Relaxed structures: GdYSi4

In GdYSi4, every Y atom was replaced by Sc, La or Nd. Each began in the structure of GdYSi4, and the atoms and the lattice relaxed within its symmetry.

GdScSi4 (I-4m2), held on the lattice of GdYSi4, spin-polarized, relaxed in PBEsol (VASP):
{"group": "I-4m2", "cell": {"a": 3.952, "c": 14.416}, "sites": [["Gd", "2d", 0, 0.5, 0.75], ["Sc", "2a", 0, 0, 0], ["Si", "4e", 0, 0, 0.4199], ["Si", "4f", 0, 0.5, 0.1655]]}
